Magnetic moments of Li2WCr3O8 (Cmc21)

The starting structure is Materials Project mp-775271.

Method
VASP relaxed the atoms and the lattice in PBE+U, with PBE PAW potentials (Li_sv, O, Cr_pv, W_sv), a 520 eV cutoff, Gaussian smearing of 0.05 eV, U = 3.7 eV on Cr d, U = 6.2 eV on W d and 5×5×3 k-points along the computed cell's own vectors. r2SCAN was run once at that geometry, with no U, from the same starting spins. Its potential for Cr has the 3p shell in the core. The spins are collinear and spin–orbit coupling is left out, so no moment has an orbital part. An atom's moment is the part within a sphere round it, so the atoms' moments needn't add up to the cell's. In a test, such moments on V to Ni lay typically 0.2 to 0.4 μB from measured ordered moments. In a test, a search of spin orders like the one below ended with antiparallel spins for three in four known antiferromagnets, and with parallel ones for seven in eight ferromagnets.

Computing times, on virtual CPUs of a shared Intel Xeon server
Method | k-points | Work | Runs | Total CPU time
PBE+U (VASP) | 5×5×3 | 1 cell of 28 atoms, relaxed | 8 | 4 h
r2SCAN (VASP) | 5×5×3 | 1 cell of 28 atoms, fixed geometry | 1 | 71 min
A total includes any relaxation, mostly from another method's geometry, and further runs for band edges, spin states, other properties or references, whose cells and meshes can differ.

The relaxed crystal lies within 0.1 Å of the higher symmetry P63mc. In a test of crystals so near a higher symmetry, about one in twenty had stopped over 1 meV per atom short of its minimum. The PBE+U formation energy is against the pure elements, each relaxed by the same method but with no U on Cr or W. It includes the fitted corrections of Wang et al. (2021) that the Materials Project uses: −0.687 eV for each O, −1.999 eV for each Cr and −4.438 eV for each W. In a test on known compounds, such values lay typically 0.05 eV per atom from measured enthalpies, and over 0.18 in one case of ten. It doesn't show whether the crystal is stable against other compounds.

Results
Property | Method and value
Net spin moment of the 28-atom cell | PBE+U gives 4.00 μB, r2SCAN gives 4.00 μB
Formation energy | PBE+U gives −2.345 eV/atom
Volume | PBE+U gives 10.56 Å³ per atom

In PBE+U the state given has antiparallel spins that don't cancel, and a gap at the computed k-points. Its spins started with sizes of 4 μB on Cr and 0.6 μB on W. The crystal was first relaxed from a start with parallel spins, and two other patterns of signs were then tried at that geometry. The lower lay 132 meV per atom of Cr or W below the first state, so it was relaxed in its turn and is the one given. The first had parallel spins, with a net moment of 20.00 μB for this cell. An order that wasn't tried may lie lower. The relaxation kept the symmetry of the atoms and their starting spins. Any distortions of under 0.02 Å were then averaged out. The crystal started in the space group P63mc and ended in Cmc21. That change may belong to this one state at 0 K, and need not be seen in a sample.

Structure
The crystal is orthorhombic, Cmc21 (No. 36), with a = 5.975 Å, b = 10.233 Å, c = 9.675 Å. These and the sites are of the conventional cell, and the computed one has 28 atoms.

Element | Site | Position | Spin moment in PBE+U (μB) | Spin moment in r2SCAN (μB)
Li | 4a | 0, 0.3327, 0.0966 | 0.00 | 0.00
Li | 4a | 0, 0.0012, 0.0082 | 0.00 | 0.00
O | 8b | 0.2502, 0.4176, 0.4046 | −0.01 | 0.00
O | 4a | 0, 0.5204, 0.1559 | −0.02 | −0.01
O | 4a | 0, 0.6652, 0.3936 | 0.00 | 0.01
O | 4a | 0, 0.0008, 0.1920 | 0.00 | 0.01
O | 8b | 0.2784, 0.2411, 0.1573 | 0.00 | −0.01
O | 4a | 0, 0.1696, 0.4043 | −0.01 | −0.01
Cr | 8b | 0.2542, 0.0848, 0.2863 | 2.91 | 2.82
Cr | 4a | 0, 0.1696, 0.7882 | −2.93 | −2.88
W | 4a | 0, 0.6678, 0.0142 | −0.85 | −0.72